Crystal record: Ni2CoSn (F-43m)

This crystal was modelled from Ni2CuSn (F-43m; itself made from Ni3Sn by substitution) by replacing Cu by Co.

Method
Structure relaxed by PBE in the program VASP. Relaxed separately: the machine-learned potential MACE-MPA-0 and revPBE (GPAW).

Computing times, on virtual CPUs of a shared server
Method | k-points | One run
PBE (VASP) | 11×11×11 | not given
revPBE (GPAW) | 11×11×11 | 2.3 min on 2 CPUs
MACE-MPA-0 | n/a | under 1 s on 1 CPU
One run is the wall time to compute the 4-atom cell from scratch, at fixed geometry with those k-points, plus any analysis of its bands, orbitals and charges, which differs between methods.

A machine-learned potential finds that this structure, once disturbed, distorts and gains at least 32 meV per atom. The density of states is a broadened average over interpolated bands, and can be 20% or more from the value at the Fermi level itself. The Fermi velocity is from interpolated bands, which at times puts it 10 to 20% too low. Bulk Ni2CoSn was computed with parallel spins. At its relaxed geometry under PBE, the lower of two antiparallel starts ends about 30 meV per magnetic atom lower, so the moment, gap and stability given are not the ground state's.

Structure
Cubic, F-43m (No. 216), with a = 5.939 Å
Ni 4b (0, 0, 1/2), 4c (1/4, 1/4, 1/4)
Co 4d (1/4, 1/4, 3/4)
Sn 4a (0, 0, 0)

Stability
At 0 K, local-orbital WC in the program SIESTA finds no imaginary vibration at the zone centre, though MACE-MPA-0 finds almost no stiffness against one strain.

Properties
Property | PBE | MACE-MPA-0 | revPBE
Formation energy (eV/atom) | −0.015 | −0.027 | 0.007
Spin moment per atom (μB) | 0.31 | n/a | 0.38
Volume per atom (Å³) | 13.10 | 12.96 | 13.35
Density of states at E_F (states/eV per atom) | 1.44 | n/a | 1.47
Highest phonon at Γ (cm⁻¹) | n/a | 207 | n/a
Mean Fermi velocity (10⁵ m/s) | 2.1 | n/a | 2.1

It has no band gap in PBE, and the states at the Fermi level are mainly Ni d and Co d.